Relaxed structures: YBi2O4Cl

Biaxial strain was applied to YBi2O4Cl in the (110) plane. Positive strain is tensile. The atoms and the rest of the lattice relaxed, so that the only stress is the imposed one.

YBi2O4Cl (P4/mmm), relaxed in LDA (CP2K):
{"group": "P4/mmm", "cell": {"a": 3.829, "c": 8.733}, "sites": [["Bi", "2h", 0.5, 0.5, 0.2832], ["Cl", "1b", 0, 0, 0.5], ["O", "4i", 0, 0.5, 0.154], ["Y", "1a", 0, 0, 0]]}

YBi2O4Cl (P4/mmm), +0.75% biaxial strain in the (110) plane, relaxed in PBEsol (VASP):
{"group": "Cmmm", "cell": {"a": 5.423, "b": 5.478, "c": 8.896}, "sites": [["Bi", "4l", 0, 0.5, 0.2801], ["Cl", "2d", 0, 0, 0.5], ["O", "8m", 0.25, 0.25, 0.154], ["Y", "2a", 0, 0, 0]]}

YBi2O4Cl (P4/mmm), +0.75% biaxial strain in the (110) plane, relaxed in LDA (CP2K):
{"group": "Cmmm", "cell": {"a": 5.4, "b": 5.456, "c": 8.799}, "sites": [["Bi", "4l", 0, 0.5, 0.2814], ["Cl", "2d", 0, 0, 0.5], ["O", "8m", 0.25, 0.25, 0.153], ["Y", "2a", 0, 0, 0]]}

YBi2O4Cl (P4/mmm), +1.5% biaxial strain in the (110) plane, relaxed in PBEsol (VASP):
{"group": "Cmmm", "cell": {"a": 5.409, "b": 5.519, "c": 8.962}, "sites": [["Bi", "4l", 0, 0.5, 0.2782], ["Cl", "2d", 0, 0, 0.5], ["O", "8m", 0.25, 0.25, 0.1531], ["Y", "2a", 0, 0, 0]]}

YBi2O4Cl (P4/mmm), +1.5% biaxial strain in the (110) plane, relaxed in LDA (CP2K):
{"group": "Cmmm", "cell": {"a": 5.385, "b": 5.496, "c": 8.864}, "sites": [["Bi", "4l", 0, 0.5, 0.2795], ["Cl", "2d", 0, 0, 0.5], ["O", "8m", 0.25, 0.25, 0.1521], ["Y", "2a", 0, 0, 0]]}

YBi2O4Cl (P4/mmm), +2.25% biaxial strain in the (110) plane, relaxed in PBEsol (VASP):
{"group": "Cmmm", "cell": {"a": 5.397, "b": 5.56, "c": 9.028}, "sites": [["Bi", "4l", 0, 0.5, 0.2762], ["Cl", "2d", 0, 0, 0.5], ["O", "8m", 0.25, 0.25, 0.1522], ["Y", "2a", 0, 0, 0]]}

YBi2O4Cl (P4/mmm), +2.25% biaxial strain in the (110) plane, relaxed in LDA (CP2K):
{"group": "Cmmm", "cell": {"a": 5.371, "b": 5.537, "c": 8.93}, "sites": [["Bi", "4l", 0, 0.5, 0.2777], ["Cl", "2d", 0, 0, 0.5], ["O", "8m", 0.25, 0.25, 0.1512], ["Y", "2a", 0, 0, 0]]}

YBi2O4Cl (P4/mmm), +2.25% biaxial strain in the (110) plane, other dimensions held, relaxed in PBEsol (VASP):
{"group": "Cmmm", "cell": {"a": 5.438, "b": 5.56, "c": 9.028}, "sites": [["Bi", "4l", 0, 0.5, 0.2755], ["Cl", "2d", 0, 0, 0.5], ["O", "8m", 0.25, 0.25, 0.152], ["Y", "2a", 0, 0, 0]]}

YBi2O4Cl (P4/mmm), +2.25% biaxial strain in the (110) plane, other dimensions held, relaxed in LDA (CP2K):
{"group": "Cmmm", "cell": {"a": 5.415, "b": 5.537, "c": 8.93}, "sites": [["Bi", "4l", 0, 0.5, 0.277], ["Cl", "2d", 0, 0, 0.5], ["O", "8m", 0.25, 0.25, 0.151], ["Y", "2a", 0, 0, 0]]}
